Monoclinic SrZn5Te6 from first principles

This crystal was modelled from SrCa5Te6 (C2/m) by replacing Ca by Zn.

We optimised the atoms and lattice with plane-wave r2SCAN in VASP, keeping the symmetry. We then ran the hybrid HSE06 (VASP) on the result. For comparison we relaxed it with PBEsol (VASP).

Computing times, on virtual CPUs of a shared Intel Xeon server
Method | k-points | One run
r2SCAN (VASP) | 5×5×5 | 4.1 min on 16 CPUs
PBEsol (VASP) | 5×5×5 | 4.3 min on 2 CPUs
HSE06 (VASP) | 2×2×2 | 2.5 min on 16 CPUs
One run is the wall time to compute the 12-atom cell from scratch, at fixed geometry with those k-points, plus any analysis of its bands, orbitals and charges, which differs between methods. Semilocal runs correct the energies, forces and stresses of HSE06 (VASP) for a coarse k-mesh, and a single run's time leaves them out.

A machine-learned potential finds that this structure, once disturbed, distorts and gains at least 130 meV per atom. Spin-orbit coupling is left out of the properties listed below, though the crystal holds Te. The HSE06 k-mesh is coarse, which can put its gap about 0.1 eV off.

The crystal is monoclinic (C2/m). Its primitive cell in POSCAR format:
SrZn5Te6
1.0
3.6597 -6.439 0.0664
3.6597 6.439 0.0664
-2.3184 0 6.9482
Zn Sr Te
5 1 6
Direct
0.5 0.5 0.5
0.7199 0.2801 0
0.2801 0.7199 0
0.8488 0.1512 0.5
0.1512 0.8488 0.5
0 0 0
0.2423 0.2423 0.6963
0.7577 0.7577 0.3037
0.8697 0.5175 0.7519
0.1303 0.4825 0.2481
0.4825 0.1303 0.2481
0.5175 0.8697 0.7519

Sr has 6 Te at 3.23 to 3.32 Å.

At 0 K, the machine-learned potential PET-MAD-S 1.6 finds it unstable, with imaginary vibration at the zone centre (down to 45i cm⁻¹).

Property | r2SCAN | HSE06 | PBEsol
Band gap (eV) | 0.72 | 1.04 | 0.28
Formation energy (eV/atom) | −0.495 | n/a | −0.360
Volume per atom (Å³) | 27.45 | n/a | 26.14
Harmonic-mean electron mass (m_e) | 0.442 | 0.423 | n/a

In r2SCAN the gap is indirect; the valence edge is mainly Te p; the conduction edge is mainly Zn s and Te p.